Computed properties of Ca3AuIn3SiGe (P-6)

Ca3AuIn3SiGe was built from Ca3AuIn3Ge2 (P-62m) by replacing 50% of the Ge by Si in an ordered pattern.

How was it computed?
VASP relaxed the cell in r2SCAN, with PBE PAW potentials (Si, Ca_sv, Ge_d, In_d, Au), a 500 eV cutoff, Gaussian smearing of 0.1 eV. A copy was also relaxed with PBEsol (GPAW) and the machine-learned potential PET-MAD-S 1.6.

Computing times, on virtual CPUs of a shared Intel Xeon server
Method | k-points | One run
r2SCAN (VASP) | 5×5×7 | not given
r2SCAN (GPAW) | 5×5×7 | 9 min on 8 CPUs
PBEsol (GPAW) | 5×5×7 | 2.7 min on 2 CPUs
v2-sregTM (VASP) | 5×5×7 | not given
MS2 (VASP) | 5×5×7 | not given
PET-MAD-S 1.6 | n/a | under 1 s on 1 CPU
One run is the wall time to compute the 9-atom cell from scratch, at fixed geometry with those k-points, plus any analysis of its bands, orbitals and charges, which differs between methods.

The density of states is a broadened average over interpolated bands, and can be 20% or more from the value at the Fermi level itself. The k-mesh alone can make changes of about 3% in the density of states, so its trend here is hardly resolved.

What does the calculation predict?
Method | Formation energy (eV/atom) | Volume per atom (Å³) | Bulk modulus (GPa) | Density of states within 0.4 eV of E_F (states/eV per atom)
r2SCAN | −0.636 | 23.33 | n/a | 0.20
PBEsol | −0.593 | 22.69 | n/a | 0.24
PET-MAD-S 1.6 | −0.638 | 23.28 | 56 | n/a

It has no band gap in r2SCAN.

What is known of its stability?
At 0 K, PET-MAD-S 1.6 finds no imaginary vibration in a supercell of 18 atoms.

Where are the atoms?
{"space_group": "P-6 (No. 174)", "abc_angstrom": [7.346, 7.346, 4.494], "angles": [90, 90, 120], "sites": [["Ca", "3j", 0.4177, 0.0002, 0], ["Si", "1d", 0.3333, 0.6667, 0.5], ["Ge", "1f", 0.6667, 0.3333, 0.5], ["In", "3k", 0.2485, 0.2527, 0.5], ["Au", "1a", 0, 0, 0]]}